Relaxed structures: SnO2

In SnO2, a fraction x of the Sn atoms was replaced by Hf. Every composition used one cell of 12 atoms with 4 of these sites, and the atoms and the lattice relaxed.

HfSn3O8 (P2), relaxed in HSE06 (VASP):
{"group": "P2", "cell": {"a": 4.782, "b": 5.728, "c": 5.219, "beta": 90.61}, "sites": [["Hf", "1b", 0, 0.1751, 0.5], ["O", "2e", 0.2262, 0.8909, 0.3309], ["O", "2e", 0.2277, 0.1074, 0.8302], ["O", "2e", 0.2677, 0.6063, 0.8267], ["O", "2e", 0.2776, 0.3903, 0.3285], ["Sn", "1a", 0, 0.8321, 0], ["Sn", "1c", 0.5, 0.3339, 0], ["Sn", "1d", 0.5, 0.6691, 0.5]]}

HfSnO4 (Pnc2), relaxed in HSE06 (VASP):
{"group": "Pnc2", "cell": {"a": 5.209, "b": 4.834, "c": 5.705}, "sites": [["Hf", "2a", 0, 0, 0.1801], ["O", "4c", 0.1711, 0.7203, 0.3896], ["O", "4c", 0.3268, 0.231, 0.1051], ["Sn", "2b", 0.5, 0, 0.8307]]}

Hf3SnO8 (P2), relaxed in HSE06 (VASP):
{"group": "P2", "cell": {"a": 4.855, "b": 5.714, "c": 5.204, "beta": 90.43}, "sites": [["Hf", "1b", 0, 0.1783, 0.5], ["Hf", "1c", 0.5, 0.3259, 0], ["Hf", "1d", 0.5, 0.6778, 0.5], ["O", "2e", 0.2244, 0.8904, 0.673], ["O", "2e", 0.2265, 0.1061, 0.174], ["O", "2e", 0.2709, 0.6063, 0.1704], ["O", "2e", 0.2793, 0.3913, 0.6695], ["Sn", "1a", 0, 0.8297, 0]]}

Hf3SnO8 (P2), relaxed in PBEsol (VASP):
{"group": "P2", "cell": {"a": 4.873, "b": 5.697, "c": 5.191, "beta": 90.45}, "sites": [["Hf", "1b", 0, 0.1826, 0.5], ["Hf", "1c", 0.5, 0.3227, 0], ["Hf", "1d", 0.5, 0.6807, 0.5], ["O", "2e", 0.2259, 0.8935, 0.673], ["O", "2e", 0.228, 0.1038, 0.177], ["O", "2e", 0.2703, 0.6022, 0.1724], ["O", "2e", 0.279, 0.3939, 0.6712], ["Sn", "1a", 0, 0.8271, 0]]}

HfO2 (Pbcn), relaxed in HSE06 (VASP):
{"group": "Pbcn", "cell": {"a": 4.875, "b": 5.715, "c": 5.206}, "sites": [["Hf", "4c", 0, 0.1755, 0.75], ["O", "8d", 0.2243, 0.1083, 0.0787]]}
